Relaxed structures: Mg3Y6Al2In

In Mg3Y6Al2In, every Mg atom was replaced by Li, Zn, Ag or Cd. Each began in the structure of Mg3Y6Al2In, and the atoms and the lattice relaxed within its symmetry.

Mg3Y6Al2In (Immm), relaxed in HSE12s:
{"group": "Immm", "cell": {"a": 5.24, "b": 7.432, "c": 15.726}, "sites": [["Al", "4j", 0, 0.5, 0.3332], ["In", "2d", 0, 0.5, 0], ["Mg", "2a", 0, 0, 0], ["Mg", "4i", 0, 0, 0.3355], ["Y", "4h", 0, 0.2586, 0.5], ["Y", "8l", 0, 0.2457, 0.1699]]}

Li3Y6Al2In (Immm), relaxed in PBEsol:
{"group": "Immm", "cell": {"a": 5.142, "b": 7.273, "c": 15.42}, "sites": [["Al", "4j", 0, 0.5, 0.3328], ["In", "2d", 0, 0.5, 0], ["Li", "2a", 0, 0, 0], ["Li", "4i", 0, 0, 0.3364], ["Y", "4h", 0, 0.2591, 0.5], ["Y", "8l", 0, 0.2455, 0.1699]]}

Li3Y6Al2In (Immm), relaxed in HSE06:
{"group": "Immm", "cell": {"a": 5.2, "b": 7.353, "c": 15.597}, "sites": [["Al", "4j", 0, 0.5, 0.3327], ["In", "2d", 0, 0.5, 0], ["Li", "2a", 0, 0, 0], ["Li", "4i", 0, 0, 0.3359], ["Y", "4h", 0, 0.2592, 0.5], ["Y", "8l", 0, 0.2455, 0.17]]}

Li3Y6Al2In (Immm), relaxed in HSE12s:
{"group": "Immm", "cell": {"a": 5.207, "b": 7.366, "c": 15.616}, "sites": [["Al", "4j", 0, 0.5, 0.3328], ["In", "2d", 0, 0.5, 0], ["Li", "2a", 0, 0, 0], ["Li", "4i", 0, 0, 0.3361], ["Y", "4h", 0, 0.2589, 0.5], ["Y", "8l", 0, 0.2456, 0.17]]}

Zn3Y6Al2In (Immm), relaxed in PBEsol:
{"group": "Immm", "cell": {"a": 5.051, "b": 7.162, "c": 15.166}, "sites": [["Al", "4j", 0, 0.5, 0.3329], ["In", "2d", 0, 0.5, 0], ["Y", "4h", 0, 0.2573, 0.5], ["Y", "8l", 0, 0.2464, 0.1692], ["Zn", "2a", 0, 0, 0], ["Zn", "4i", 0, 0, 0.3327]]}

Zn3Y6Al2In (Immm), relaxed in HSE06:
{"group": "Immm", "cell": {"a": 5.116, "b": 7.262, "c": 15.362}, "sites": [["Al", "4j", 0, 0.5, 0.3329], ["In", "2d", 0, 0.5, 0], ["Y", "4h", 0, 0.258, 0.5], ["Y", "8l", 0, 0.2461, 0.1694], ["Zn", "2a", 0, 0, 0], ["Zn", "4i", 0, 0, 0.3327]]}

Zn3Y6Al2In (Immm), relaxed in HSE12s:
{"group": "Immm", "cell": {"a": 5.129, "b": 7.278, "c": 15.395}, "sites": [["Al", "4j", 0, 0.5, 0.3329], ["In", "2d", 0, 0.5, 0], ["Y", "4h", 0, 0.2579, 0.5], ["Y", "8l", 0, 0.2461, 0.1694], ["Zn", "2a", 0, 0, 0], ["Zn", "4i", 0, 0, 0.3331]]}

Ag3Y6Al2In (Immm), relaxed in PBEsol:
{"group": "Immm", "cell": {"a": 5.124, "b": 7.237, "c": 15.355}, "sites": [["Ag", "2a", 0, 0, 0], ["Ag", "4i", 0, 0, 0.3333], ["Al", "4j", 0, 0.5, 0.3329], ["In", "2d", 0, 0.5, 0], ["Y", "4h", 0, 0.256, 0.5], ["Y", "8l", 0, 0.2469, 0.1688]]}

Ag3Y6Al2In (Immm), relaxed in HSE06:
{"group": "Immm", "cell": {"a": 5.197, "b": 7.334, "c": 15.566}, "sites": [["Ag", "2a", 0, 0, 0], ["Ag", "4i", 0, 0, 0.3337], ["Al", "4j", 0, 0.5, 0.3328], ["In", "2d", 0, 0.5, 0], ["Y", "4h", 0, 0.2561, 0.5], ["Y", "8l", 0, 0.2468, 0.1689]]}

Ag3Y6Al2In (Immm), relaxed in HSE12s:
{"group": "Immm", "cell": {"a": 5.205, "b": 7.348, "c": 15.591}, "sites": [["Ag", "2a", 0, 0, 0], ["Ag", "4i", 0, 0, 0.3341], ["Al", "4j", 0, 0.5, 0.3328], ["In", "2d", 0, 0.5, 0], ["Y", "4h", 0, 0.2562, 0.5], ["Y", "8l", 0, 0.2468, 0.1689]]}

Cd3Y6Al2In (Immm), relaxed in PBEsol:
{"group": "Immm", "cell": {"a": 5.164, "b": 7.319, "c": 15.497}, "sites": [["Al", "4j", 0, 0.5, 0.3329], ["Cd", "2a", 0, 0, 0], ["Cd", "4i", 0, 0, 0.3341], ["In", "2d", 0, 0.5, 0], ["Y", "4h", 0, 0.2568, 0.5], ["Y", "8l", 0, 0.2466, 0.1691]]}

Cd3Y6Al2In (Immm), relaxed in HSE06:
{"group": "Immm", "cell": {"a": 5.227, "b": 7.414, "c": 15.687}, "sites": [["Al", "4j", 0, 0.5, 0.3329], ["Cd", "2a", 0, 0, 0], ["Cd", "4i", 0, 0, 0.3342], ["In", "2d", 0, 0.5, 0], ["Y", "4h", 0, 0.2574, 0.5], ["Y", "8l", 0, 0.2463, 0.1693]]}

Cd3Y6Al2In (Immm), relaxed in HSE12s:
{"group": "Immm", "cell": {"a": 5.238, "b": 7.426, "c": 15.716}, "sites": [["Al", "4j", 0, 0.5, 0.3329], ["Cd", "2a", 0, 0, 0], ["Cd", "4i", 0, 0, 0.3344], ["In", "2d", 0, 0.5, 0], ["Y", "4h", 0, 0.2574, 0.5], ["Y", "8l", 0, 0.2463, 0.1693]]}

Ag3Y6Al2In (Immm), held on the lattice of Mg3Y6Al2In, relaxed in r2SCAN:
{"group": "Immm", "cell": {"a": 5.241, "b": 7.427, "c": 15.728}, "sites": [["Ag", "2a", 0, 0, 0], ["Ag", "4i", 0, 0, 0.3324], ["Al", "4j", 0, 0.5, 0.3329], ["In", "2d", 0, 0.5, 0], ["Y", "4h", 0, 0.2557, 0.5], ["Y", "8l", 0, 0.2471, 0.1687]]}

Ag3Y6Al2In (Immm), held on the lattice of Mg3Y6Al2In, relaxed in PBEsol:
{"group": "Immm", "cell": {"a": 5.18, "b": 7.336, "c": 15.548}, "sites": [["Ag", "2a", 0, 0, 0], ["Ag", "4i", 0, 0, 0.3326], ["Al", "4j", 0, 0.5, 0.3329], ["In", "2d", 0, 0.5, 0], ["Y", "4h", 0, 0.2557, 0.5], ["Y", "8l", 0, 0.2471, 0.1687]]}

Ag3Y6Al2In (Immm), held on the lattice of Mg3Y6Al2In, relaxed in HSE06:
{"group": "Immm", "cell": {"a": 5.233, "b": 7.418, "c": 15.706}, "sites": [["Ag", "2a", 0, 0, 0], ["Ag", "4i", 0, 0, 0.3334], ["Al", "4j", 0, 0.5, 0.3328], ["In", "2d", 0, 0.5, 0], ["Y", "4h", 0, 0.256, 0.5], ["Y", "8l", 0, 0.2469, 0.1688]]}

Ag3Y6Al2In (Immm), held on the lattice of Mg3Y6Al2In, relaxed in HSE12s:
{"group": "Immm", "cell": {"a": 5.24, "b": 7.432, "c": 15.726}, "sites": [["Ag", "2a", 0, 0, 0], ["Ag", "4i", 0, 0, 0.3339], ["Al", "4j", 0, 0.5, 0.3328], ["In", "2d", 0, 0.5, 0], ["Y", "4h", 0, 0.2562, 0.5], ["Y", "8l", 0, 0.2468, 0.1689]]}
